Crystal record: Mg3Cu2Sn (P4/mmm)

Mg3Cu2Sn was modelled from Mg3Au2In (P4/mmm) by replacing Au by Cu, then replacing In by Sn.

Our DFT code relaxed the cell in r2SCAN, with our DFT code's soft PAW datasets, plane waves to 500 eV, Gaussian smearing of 0.1 eV. A copy was also relaxed with the hybrid HSE06 (our DFT code), PBEsol (our DFT code) and the machine-learned potential PET-OMAD-S.

Computing times, on virtual CPUs of a shared AMD EPYC server
Method | k-points | One run
r2SCAN (our DFT code) | 11×11×3 | 30 s on 1 CPU
r2SCAN (GPAW) | 11×11×3 | not given
PBEsol (our DFT code) | 11×11×3 | 23 s on 1 CPU
r2SCAN+SOC (our DFT code) | 11×11×3 | 58 s on 1 CPU
HSE06 (our DFT code) | 9×9×3 | 37 s on 4 CPUs
PET-OMAD-S | n/a | under 1 s on 1 CPU
One run is the wall time to compute the 6-atom cell from scratch, at fixed geometry with those k-points, plus any analysis of its bands, orbitals and charges, which differs between methods.

HSE06 tends to make a metal's bands too wide and its moments too large, so a GGA is often nearer to measurement. The density of states is a broadened average over interpolated bands, and can be 20% or more from the value at the Fermi level itself.

Tetragonal, P4/mmm (No. 123), with a = 3.148 Å, c = 10.879 Å
Mg 1a (0, 0, 0), 2g (0, 0, 0.2844)
Sn 1d (1/2, 1/2, 1/2)
Cu 2h (1/2, 1/2, 0.1372)

Property | Method and value
Formation energy (eV/atom) | r2SCAN gives −0.061, HSE06 gives −0.076, PBEsol gives −0.089, PET-OMAD-S gives −0.090
Volume per atom (Å³) | r2SCAN gives 17.96, HSE06 gives 18.47, PBEsol gives 17.80, PET-OMAD-S gives 17.79
Bulk modulus (GPa) | HSE06 gives 56, PBEsol gives 63, PET-OMAD-S gives 58
Density of states at E_F (states/eV per atom) | r2SCAN gives 0.30, HSE06 gives 0.31, PBEsol gives 0.32
Highest phonon at Γ (cm⁻¹) | r2SCAN gives 271, HSE06 gives 249, PBEsol gives 270, PET-OMAD-S gives 266

It has no band gap in r2SCAN. It has none in HSE06 either. TM in the program VASP has no result, as its relaxation didn't settle in 14 steps.

At 0 K, r2SCAN finds no imaginary vibration at the zone centre.